Relaxed structures: CuInSe2

Films of CuInSe2 with (110) faces were cut to different thicknesses. Each has the bulk's composition, and bare surfaces. The in-plane lattice was held at the bulk's, and all atoms relaxed.

CuInSe2 (I-42d), relaxed in PBEsol (Quantum ESPRESSO):
{"group": "I-42d", "cell": {"a": 5.758, "c": 11.594}, "sites": [["Cu", "4a", 0, 0, 0], ["In", "4b", 0, 0, 0.5], ["Se", "8d", 0.2163, 0.25, 0.125]]}

The (110) surface of CuInSe2 (I-42d), 4.1 Å film, relaxed in PBEsol (Quantum ESPRESSO):
8
Lattice="7.0847 -0.0018 0 -2.4036 6.6646 0 0 0 15.3128" pbc="T T F"
Se 2.272 1.268 6.307
Se 4.425 4.054 6.644
In -1.906 6.413 7.304
Cu 2.199 3.258 7.488
Cu 0.997 6.59 7.825
In -0.704 3.081 8.009
Se 5.627 0.721 8.669
Se 1.07 4.6 9.006

The (110) surface of CuInSe2 (I-42d), 6.1 Å film, relaxed in PBEsol (Quantum ESPRESSO):
12
Lattice="7.0847 -0.0018 0 -2.4036 6.6646 0 0 0 17.3518" pbc="T T F"
Se 2.47 0.983 6.429
Se 4.61 4.106 6.513
Cu 2.558 3.15 7.254
In -2.044 6.541 7.267
Se 1.107 4.51 8.536
Cu 2.934 0.427 8.676
In 5.87 3.34 8.676
Se 5.558 0.759 8.815
In 2.579 3.035 10.085
Cu -2.16 6.521 10.098
Se 4.722 4.265 10.839
Se 2.254 0.675 10.923

The (110) surface of CuInSe2 (I-42d), 8.2 Å film, relaxed in PBEsol (Quantum ESPRESSO):
16
Lattice="7.0847 -0.0018 0 -2.4036 6.6646 0 0 0 19.3907" pbc="T T F"
Se 2.487 0.991 6.372
Se 4.611 4.12 6.529
Cu 2.602 3.127 7.229
In -1.989 6.559 7.26
Cu 3.213 0.128 8.462
Se 1.122 4.353 8.556
In 5.8 3.32 8.694
Se 5.622 0.721 8.859
Se 2.079 0.722 10.531
In 2.258 3.321 10.697
Se 4.665 4.352 10.835
Cu 6.755 0.127 10.929
In 1.553 6.558 12.13
Cu -0.94 3.128 12.162
Se 1.069 4.121 12.862
Se 6.03 0.99 13.019
